Trigonal LuCuO2 from first principles

This crystal was modelled from YCuO2 (R-3m) by replacing Y by Au, then replacing Au by Lu.

Structure relaxed by r2SCAN in our DFT code. Also run on that structure: the hybrid HSE06 (our DFT code) and the hybrid HISS+SOC (our DFT code). Relaxed separately: PBEsol (our DFT code).

Computing times, on virtual CPUs of a shared AMD EPYC server
Method | k-points | One run
r2SCAN (our DFT code) | 13×13×13 | 61 s on 1 CPU
r2SCAN (VASP) | 13×13×13 | not given
PBEsol (our DFT code) | 13×13×13 | 41 s on 1 CPU
SCAN (VASP) | 13×13×13 | not given
HISS+SOC (our DFT code) | 7×7×7 | 68 s on 8 CPUs
HSE06 (our DFT code) | 12×12×12 | 42 s on 8 CPUs
One run is the wall time to compute the 4-atom cell from scratch, at fixed geometry with those k-points, plus any analysis of its bands, orbitals and charges, which differs between methods.

HISS is a doubly range-separated hybrid on PBE, with exact exchange only at middle range.

data_LuCuO2
_symmetry_space_group_name_H-M 'R-3m'
_symmetry_Int_Tables_number 166
_cell_length_a 3.427
_cell_length_b 3.427
_cell_length_c 17.074
_cell_angle_alpha 90
_cell_angle_beta 90
_cell_angle_gamma 120
loop_
_atom_site_label
_atom_site_fract_x
_atom_site_fract_y
_atom_site_fract_z
O1 0 0 0.3937
Cu1 0 0 0.5
Lu1 0 0 0

Lu has 6 O at 2.23 Å.

Property | Method and value
Band gap (eV) | r2SCAN gives 2.75, HSE06 gives 3.91, PBEsol gives 2.45, HISS+SOC gives 4.57
Formation energy (eV/atom) | r2SCAN gives −2.580, PBEsol gives −2.375
Volume per atom (Å³) | r2SCAN gives 14.47, PBEsol gives 14.30
Bulk modulus (GPa) | PBEsol gives 135
Harmonic-mean electron mass (m_e) | r2SCAN gives 0.676, HSE06 gives 0.656, PBEsol gives 0.654
Harmonic-mean hole mass (m_e) | HSE06 gives 3.02
Shear modulus (GPa) | PBEsol gives 38
Highest TO phonon at Γ (cm⁻¹) | PBEsol gives 685

In r2SCAN the gap is indirect; the valence edge is mainly Cu d.

At 0 K, PBEsol finds no imaginary vibration at the zone centre.